Crystal record: ZnCd3Te3S (Cm)

ZnCd3Te3S was modelled from MgCd3Te4 (I-42m) by replacing 25% of the Te by S in an ordered pattern, then replacing Mg by Zn.

Method
Our DFT code relaxed the cell in r2SCAN, with our DFT code's soft PAW datasets, plane waves to 500 eV, Gaussian smearing of 0.02 eV. That geometry also served for the hybrid HSE06 (VASP). A copy was also relaxed with PBEsol (our DFT code).

Computing times, on virtual CPUs of a shared AMD EPYC server
Method | k-points | One run
r2SCAN (our DFT code) | 6×6×6 | 3 min on 1 CPU
PBEsol (our DFT code) | 6×6×6 | 1.7 min on 1 CPU
MS1 (VASP) | 6×6×6 | not given
r2SCAN+D3(BJ)-ATM (our DFT code) | 6×6×6 | 2 min on 1 CPU
B1WC (VASP) | 3×3×3 | not given
HSE06 (VASP) | 3×3×3 | not given
One run is the wall time to compute the 8-atom cell from scratch, at fixed geometry with those k-points, plus any analysis of its bands, orbitals and charges, which differs between methods.

Spin-orbit coupling is left out of the properties listed below, though the crystal holds Te. The formation energy's elemental references include the S8 molecule.

Properties
Property | r2SCAN | HSE06 | PBEsol
Band gap (eV) | 1.19 | 1.60 | 0.69
Formation energy (eV/atom) | −0.617 | n/a | −0.441
Volume per atom (Å³) | 30.77 | n/a | 29.89
Bulk modulus (GPa) | n/a | n/a | 48
Harmonic-mean electron mass (m_e) | 0.107 | n/a | 0.070
Harmonic-mean hole mass (m_e) | 0.25 | n/a | 0.17

In r2SCAN the gap is direct; the valence edge is mainly Te p; the conduction edge is mainly Cd s and Te s.

Stability
At 0 K, r2SCAN finds no imaginary vibration at the zone centre.

Structure
The crystal is monoclinic (Cm). Its primitive cell in JSON:
{"lattice_angstrom": [[-3.1521, 3.1521, 6.2631], [3.1089, -3.1089, 6.2197], [3.1709, 3.1276, -6.2414]], "species": ["Zn", "Cd", "Cd", "Cd", "S", "Te", "Te", "Te"], "fractional": [[0.988, 0.0295, 0.0], [0.5239, 0.487, 0.0], [0.2265, 0.7215, 0.4635], [0.763, 0.258, 0.5365], [0.8814, 0.3568, 0.0], [0.6434, 0.6447, 0.5263], [0.3566, 0.8842, 0.0], [0.1171, 0.1183, 0.4737]]}